Relaxed structures: Mg2Cd6S3Se5

Biaxial strain was applied to Mg2Cd6S3Se5 in the (001) plane. Positive strain is tensile. Indices refer to the conventional cell of the ordered crystal (Cm). The atoms and the rest of the lattice relaxed, so that the only stress is the imposed one.

Mg2Cd6S3Se5 (Cm), -2% biaxial strain in the (001) plane, relaxed in r2SCAN (VASP):
{"group": "Cm", "cell": {"a": 27.947, "b": 4.161, "c": 7.495, "beta": 104.12}, "sites": [["Cd", "2a", 0.1286, 0, 0.4724], ["Cd", "2a", 0.1289, 0.5, 0.9546], ["Cd", "2a", 0.2531, 0, 0.9225], ["Cd", "2a", 0.2563, 0.5, 0.4252], ["Cd", "2a", 0.496, 0.5, 0.6649], ["Cd", "2a", 0.4979, 0, 0.1658], ["Mg", "2a", 0.3715, 0.5, 0.2022], ["Mg", "2a", 0.3718, 0, 0.7058], ["S", "2a", 0.1592, 0, 0.8204], ["S", "2a", 0.2819, 0.5, 0.1184], ["S", "2a", 0.2823, 0, 0.6234], ["Se", "2a", 0.0311, 0, 0.3711], ["Se", "2a", 0.0313, 0.5, 0.8677], ["Se", "2a", 0.1592, 0.5, 0.3175], ["Se", "2a", 0.3989, 0.5, 0.5571], ["Se", "2a", 0.4004, 0, 0.0592]]}

Mg2Cd6S3Se5 (Cm), -2% biaxial strain in the (001) plane, relaxed in PBE (VASP):
{"group": "Cm", "cell": {"a": 28.209, "b": 4.199, "c": 7.556, "beta": 104.14}, "sites": [["Cd", "2a", 0.1286, 0, 0.4725], ["Cd", "2a", 0.1289, 0.5, 0.9541], ["Cd", "2a", 0.2531, 0, 0.9226], ["Cd", "2a", 0.2564, 0.5, 0.4254], ["Cd", "2a", 0.496, 0.5, 0.6645], ["Cd", "2a", 0.4978, 0, 0.1656], ["Mg", "2a", 0.3714, 0.5, 0.2021], ["Mg", "2a", 0.3717, 0, 0.7058], ["S", "2a", 0.1593, 0, 0.8209], ["S", "2a", 0.2819, 0.5, 0.1183], ["S", "2a", 0.2824, 0, 0.6234], ["Se", "2a", 0.0311, 0, 0.3708], ["Se", "2a", 0.0313, 0.5, 0.8673], ["Se", "2a", 0.1593, 0.5, 0.318], ["Se", "2a", 0.3989, 0.5, 0.5575], ["Se", "2a", 0.4004, 0, 0.0596]]}

Mg2Cd6S3Se5 (Cm), -1% biaxial strain in the (001) plane, relaxed in r2SCAN (VASP):
{"group": "Cm", "cell": {"a": 28.232, "b": 4.204, "c": 7.424, "beta": 104.5}, "sites": [["Cd", "2a", 0.1282, 0, 0.4711], ["Cd", "2a", 0.1287, 0.5, 0.9538], ["Cd", "2a", 0.2527, 0, 0.921], ["Cd", "2a", 0.2561, 0.5, 0.4241], ["Cd", "2a", 0.496, 0.5, 0.664], ["Cd", "2a", 0.4976, 0, 0.1646], ["Mg", "2a", 0.3713, 0.5, 0.2025], ["Mg", "2a", 0.3716, 0, 0.7062], ["S", "2a", 0.1592, 0, 0.8237], ["S", "2a", 0.2821, 0.5, 0.1159], ["S", "2a", 0.2826, 0, 0.6212], ["Se", "2a", 0.0313, 0, 0.3687], ["Se", "2a", 0.0316, 0.5, 0.8654], ["Se", "2a", 0.1594, 0.5, 0.3212], ["Se", "2a", 0.3992, 0.5, 0.5614], ["Se", "2a", 0.4006, 0, 0.0635]]}

Mg2Cd6S3Se5 (Cm), -1% biaxial strain in the (001) plane, relaxed in PBE (VASP):
{"group": "Cm", "cell": {"a": 28.497, "b": 4.242, "c": 7.488, "beta": 104.51}, "sites": [["Cd", "2a", 0.1282, 0, 0.4714], ["Cd", "2a", 0.1287, 0.5, 0.9536], ["Cd", "2a", 0.2528, 0, 0.921], ["Cd", "2a", 0.2561, 0.5, 0.4241], ["Cd", "2a", 0.4959, 0.5, 0.6636], ["Cd", "2a", 0.4976, 0, 0.1644], ["Mg", "2a", 0.3712, 0.5, 0.2025], ["Mg", "2a", 0.3715, 0, 0.7061], ["S", "2a", 0.1593, 0, 0.8241], ["S", "2a", 0.2821, 0.5, 0.1158], ["S", "2a", 0.2827, 0, 0.6211], ["Se", "2a", 0.0313, 0, 0.3684], ["Se", "2a", 0.0315, 0.5, 0.8652], ["Se", "2a", 0.1595, 0.5, 0.3216], ["Se", "2a", 0.3993, 0.5, 0.5617], ["Se", "2a", 0.4006, 0, 0.0638]]}

Mg2Cd6S3Se5 (Cm), +1% biaxial strain in the (001) plane, relaxed in r2SCAN (VASP):
{"group": "Cm", "cell": {"a": 28.61, "b": 4.288, "c": 7.285, "beta": 103.97}, "sites": [["Cd", "2a", 0.1275, 0, 0.7862], ["Cd", "2a", 0.1284, 0.5, 0.304], ["Cd", "2a", 0.252, 0, 0.5868], ["Cd", "2a", 0.2557, 0.5, 0.0904], ["Cd", "2a", 0.4958, 0.5, 0.3295], ["Cd", "2a", 0.4972, 0, 0.8324], ["Mg", "2a", 0.3709, 0.5, 0.539], ["Mg", "2a", 0.3714, 0, 0.0361], ["S", "2a", 0.1594, 0, 0.4881], ["S", "2a", 0.2824, 0.5, 0.4543], ["S", "2a", 0.2832, 0, 0.95], ["Se", "2a", 0.0315, 0, 0.699], ["Se", "2a", 0.032, 0.5, 0.2029], ["Se", "2a", 0.1599, 0.5, 0.9903], ["Se", "2a", 0.3999, 0.5, 0.2297], ["Se", "2a", 0.4011, 0, 0.7298]]}

Mg2Cd6S3Se5 (Cm), +1% biaxial strain in the (001) plane, relaxed in PBE (VASP):
{"group": "Cm", "cell": {"a": 28.888, "b": 4.327, "c": 7.357, "beta": 104.01}, "sites": [["Cd", "2a", 0.1276, 0, 0.7861], ["Cd", "2a", 0.1284, 0.5, 0.3041], ["Cd", "2a", 0.2521, 0, 0.5866], ["Cd", "2a", 0.2558, 0.5, 0.0903], ["Cd", "2a", 0.4958, 0.5, 0.3295], ["Cd", "2a", 0.4972, 0, 0.832], ["Mg", "2a", 0.3708, 0.5, 0.5389], ["Mg", "2a", 0.3712, 0, 0.0361], ["S", "2a", 0.1595, 0, 0.4886], ["S", "2a", 0.2824, 0.5, 0.4539], ["S", "2a", 0.2831, 0, 0.9497], ["Se", "2a", 0.0315, 0, 0.6988], ["Se", "2a", 0.032, 0.5, 0.2026], ["Se", "2a", 0.1599, 0.5, 0.9908], ["Se", "2a", 0.3999, 0.5, 0.23], ["Se", "2a", 0.4011, 0, 0.7301]]}

Mg2Cd6S3Se5 (Cm), +2% biaxial strain in the (001) plane, relaxed in r2SCAN (VASP):
{"group": "Cm", "cell": {"a": 28.695, "b": 4.331, "c": 7.218, "beta": 102.95}, "sites": [["Cd", "2a", 0.1272, 0, 0.7868], ["Cd", "2a", 0.1282, 0.5, 0.3044], ["Cd", "2a", 0.2517, 0, 0.588], ["Cd", "2a", 0.2555, 0.5, 0.0915], ["Cd", "2a", 0.4957, 0.5, 0.3302], ["Cd", "2a", 0.497, 0, 0.8331], ["Mg", "2a", 0.3707, 0.5, 0.5387], ["Mg", "2a", 0.3712, 0, 0.0359], ["S", "2a", 0.1596, 0, 0.4847], ["S", "2a", 0.2825, 0.5, 0.4571], ["S", "2a", 0.2834, 0, 0.9528], ["Se", "2a", 0.0316, 0, 0.7014], ["Se", "2a", 0.0322, 0.5, 0.2053], ["Se", "2a", 0.1601, 0.5, 0.9865], ["Se", "2a", 0.4003, 0.5, 0.2261], ["Se", "2a", 0.4014, 0, 0.7259]]}

Mg2Cd6S3Se5 (Cm), +2% biaxial strain in the (001) plane, relaxed in PBE (VASP):
{"group": "Cm", "cell": {"a": 28.986, "b": 4.37, "c": 7.295, "beta": 103.05}, "sites": [["Cd", "2a", 0.1273, 0, 0.7868], ["Cd", "2a", 0.1283, 0.5, 0.3045], ["Cd", "2a", 0.2518, 0, 0.5875], ["Cd", "2a", 0.2556, 0.5, 0.0911], ["Cd", "2a", 0.4958, 0.5, 0.33], ["Cd", "2a", 0.497, 0, 0.8327], ["Mg", "2a", 0.3706, 0.5, 0.5388], ["Mg", "2a", 0.3711, 0, 0.036], ["S", "2a", 0.1596, 0, 0.4857], ["S", "2a", 0.2825, 0.5, 0.4563], ["S", "2a", 0.2833, 0, 0.952], ["Se", "2a", 0.0316, 0, 0.701], ["Se", "2a", 0.0321, 0.5, 0.2048], ["Se", "2a", 0.1601, 0.5, 0.9875], ["Se", "2a", 0.4002, 0.5, 0.2269], ["Se", "2a", 0.4013, 0, 0.7268]]}

Mg2Cd6S3Se5 (Cm), +2% biaxial strain in the (001) plane, other dimensions held, relaxed in r2SCAN (VASP):
{"group": "Cm", "cell": {"a": 28.949, "b": 4.331, "c": 7.364, "beta": 104.18}, "sites": [["Cd", "2a", 0.1275, 0, 0.786], ["Cd", "2a", 0.1284, 0.5, 0.3037], ["Cd", "2a", 0.252, 0, 0.5863], ["Cd", "2a", 0.2555, 0.5, 0.0896], ["Cd", "2a", 0.4961, 0.5, 0.3294], ["Cd", "2a", 0.4974, 0, 0.832], ["Mg", "2a", 0.3709, 0.5, 0.539], ["Mg", "2a", 0.3712, 0, 0.0363], ["S", "2a", 0.1594, 0, 0.4888], ["S", "2a", 0.2824, 0.5, 0.4537], ["S", "2a", 0.2831, 0, 0.9498], ["Se", "2a", 0.0315, 0, 0.6989], ["Se", "2a", 0.032, 0.5, 0.2026], ["Se", "2a", 0.1598, 0.5, 0.9906], ["Se", "2a", 0.4001, 0.5, 0.2306], ["Se", "2a", 0.4012, 0, 0.7309]]}

Mg2Cd6S3Se5 (Cm), +2% biaxial strain in the (001) plane, other dimensions held, relaxed in PBE (VASP):
{"group": "Cm", "cell": {"a": 29.22, "b": 4.37, "c": 7.432, "beta": 104.18}, "sites": [["Cd", "2a", 0.1276, 0, 0.7859], ["Cd", "2a", 0.1284, 0.5, 0.3037], ["Cd", "2a", 0.252, 0, 0.5863], ["Cd", "2a", 0.2556, 0.5, 0.0898], ["Cd", "2a", 0.4961, 0.5, 0.3296], ["Cd", "2a", 0.4973, 0, 0.8318], ["Mg", "2a", 0.3707, 0.5, 0.5387], ["Mg", "2a", 0.3711, 0, 0.0362], ["S", "2a", 0.1595, 0, 0.4891], ["S", "2a", 0.2824, 0.5, 0.4535], ["S", "2a", 0.2832, 0, 0.9497], ["Se", "2a", 0.0315, 0, 0.6989], ["Se", "2a", 0.0319, 0.5, 0.2024], ["Se", "2a", 0.1598, 0.5, 0.9909], ["Se", "2a", 0.4001, 0.5, 0.2307], ["Se", "2a", 0.4011, 0, 0.7309]]}
